Computed properties of Ti6TaSiC4 (P-6m2)

Ti6TaSiC4 was derived from Ti6AlSiC4 (P-6m2; itself made from Ti3AlC2 by substitution) by replacing Al by Ta.

How was it computed?
Our DFT code relaxed the cell in r2SCAN, with our DFT code's soft PAW datasets, plane waves to 500 eV, Gaussian smearing of 0.1 eV. A copy was also relaxed with the hybrid HSE06 (our DFT code) and PBEsol (our DFT code).

Computing times, on virtual CPUs of a shared AMD EPYC server
Method | k-points | One run
r2SCAN (our DFT code) | 13×13×2 | 78 s on 1 CPU
PBEsol (our DFT code) | 13×13×2 | 48 s on 1 CPU
r2SCAN+rVV10+SOC (our DFT code) | 13×13×2 | 1.7 min on 2 CPUs
HSE12s (our DFT code) | 12×12×2 | 86 s on 6 CPUs
HSE06 (our DFT code) | 12×12×2 | 76 s on 6 CPUs
One run is the wall time to compute the 12-atom cell from scratch, at fixed geometry with those k-points, plus any analysis of its bands, orbitals and charges, which differs between methods.

The formation energy's elemental references include diamond-cubic C. HSE06 tends to make a metal's bands too wide and its moments too large, so a GGA is often nearer to measurement. The density of states is a broadened average over interpolated bands, and can be 20% or more from the value at the Fermi level itself.

Where are the atoms?
The crystal is hexagonal (P-6m2). Its primitive cell in fractional coordinates:
a, b, c = 3.044, 3.044, 18.66 Å; α, β, γ = 90°, 90°, 120°
C 0.3333 0.6667 0.1689
C 0.6667 0.3333 0.693
C 0.3333 0.6667 0.8311
C 0.6667 0.3333 0.307
Ta 0 0 0.5
Si 0 0 0
Ti 0.6667 0.3333 0.1092
Ti 0.3333 0.6667 0.6327
Ti 0.3333 0.6667 0.3673
Ti 0.6667 0.3333 0.8908
Ti 0 0 0.238
Ti 0 0 0.762

What does the calculation predict?
Property | Method and value
Formation energy (eV/atom) | r2SCAN gives −0.840, HSE06 gives −0.846, PBEsol gives −0.780
Volume per atom (Å³) | r2SCAN gives 12.48, HSE06 gives 12.33, PBEsol gives 12.19
Bulk modulus (GPa) | PBEsol gives 193
Density of states within 0.4 eV of E_F (states/eV per atom) | r2SCAN gives 0.44, HSE06 gives 0.36, PBEsol gives 0.45

It has no band gap in r2SCAN, and the states at the Fermi level are mainly Ti d and Ta d. It has none in HSE12s or HSE06 either.

What is known of its stability?
At 0 K, PBEsol finds an imaginary vibration in a supercell of 600 atoms, which may only come from too few k-points, though PBEsol in the program VASP finds no imaginary vibration at the zone centre.